Relaxed structures: LiZnAs

Biaxial strain was applied to LiZnAs in the (001) plane. Positive strain is tensile. The atoms and the rest of the lattice relaxed, so that the only stress is the imposed one.

LiZnAs (F-43m), relaxed in TPSS (VASP):
{"group": "F-43m", "cell": {"a": 5.925}, "sites": [["As", "4a", 0, 0, 0], ["Li", "4d", 0.25, 0.25, 0.75], ["Zn", "4c", 0.25, 0.25, 0.25]]}

LiZnAs (F-43m), -1% biaxial strain in the (001) plane, relaxed in PBEsol (VASP):
{"group": "I-4m2", "cell": {"a": 4.118, "c": 5.921}, "sites": [["As", "2a", 0, 0, 0], ["Li", "2c", 0, 0.5, 0.25], ["Zn", "2d", 0, 0.5, 0.75]]}

LiZnAs (F-43m), -1% biaxial strain in the (001) plane, relaxed in LDA (GPAW):
{"group": "I-4m2", "cell": {"a": 4.064, "c": 5.845}, "sites": [["As", "2a", 0, 0, 0], ["Li", "2c", 0, 0.5, 0.25], ["Zn", "2d", 0, 0.5, 0.75]]}

LiZnAs (F-43m), -1% biaxial strain in the (001) plane, relaxed in TPSS (VASP):
{"group": "I-4m2", "cell": {"a": 4.148, "c": 5.965}, "sites": [["As", "2a", 0, 0, 0], ["Li", "2c", 0, 0.5, 0.25], ["Zn", "2d", 0, 0.5, 0.75]]}

LiZnAs (F-43m), -2% biaxial strain in the (001) plane, relaxed in PBEsol (VASP):
{"group": "I-4m2", "cell": {"a": 4.076, "c": 5.96}, "sites": [["As", "2a", 0, 0, 0], ["Li", "2c", 0, 0.5, 0.25], ["Zn", "2d", 0, 0.5, 0.75]]}

LiZnAs (F-43m), -2% biaxial strain in the (001) plane, relaxed in LDA (GPAW):
{"group": "I-4m2", "cell": {"a": 4.023, "c": 5.886}, "sites": [["As", "2a", 0, 0, 0], ["Li", "2c", 0, 0.5, 0.25], ["Zn", "2d", 0, 0.5, 0.75]]}

LiZnAs (F-43m), -2% biaxial strain in the (001) plane, relaxed in TPSS (VASP):
{"group": "I-4m2", "cell": {"a": 4.106, "c": 6.005}, "sites": [["As", "2a", 0, 0, 0], ["Li", "2c", 0, 0.5, 0.25], ["Zn", "2d", 0, 0.5, 0.75]]}

LiZnAs (F-43m), -3% biaxial strain in the (001) plane, relaxed in PBEsol (VASP):
{"group": "I-4m2", "cell": {"a": 4.035, "c": 6.001}, "sites": [["As", "2a", 0, 0, 0], ["Li", "2c", 0, 0.5, 0.25], ["Zn", "2d", 0, 0.5, 0.75]]}

LiZnAs (F-43m), -3% biaxial strain in the (001) plane, relaxed in LDA (GPAW):
{"group": "I-4m2", "cell": {"a": 3.982, "c": 5.927}, "sites": [["As", "2a", 0, 0, 0], ["Li", "2c", 0, 0.5, 0.25], ["Zn", "2d", 0, 0.5, 0.75]]}

LiZnAs (F-43m), -3% biaxial strain in the (001) plane, relaxed in TPSS (VASP):
{"group": "I-4m2", "cell": {"a": 4.064, "c": 6.046}, "sites": [["As", "2a", 0, 0, 0], ["Li", "2c", 0, 0.5, 0.25], ["Zn", "2d", 0, 0.5, 0.75]]}

LiZnAs (F-43m), -3% biaxial strain in the (001) plane, other dimensions held, relaxed in PBEsol (VASP):
{"group": "I-4m2", "cell": {"a": 4.035, "c": 5.882}, "sites": [["As", "2a", 0, 0, 0], ["Li", "2c", 0, 0.5, 0.25], ["Zn", "2d", 0, 0.5, 0.75]]}

LiZnAs (F-43m), -3% biaxial strain in the (001) plane, other dimensions held, relaxed in LDA (GPAW):
{"group": "I-4m2", "cell": {"a": 3.982, "c": 5.805}, "sites": [["As", "2a", 0, 0, 0], ["Li", "2c", 0, 0.5, 0.25], ["Zn", "2d", 0, 0.5, 0.75]]}

LiZnAs (F-43m), -3% biaxial strain in the (001) plane, other dimensions held, relaxed in TPSS (VASP):
{"group": "I-4m2", "cell": {"a": 4.064, "c": 5.925}, "sites": [["As", "2a", 0, 0, 0], ["Li", "2c", 0, 0.5, 0.25], ["Zn", "2d", 0, 0.5, 0.75]]}
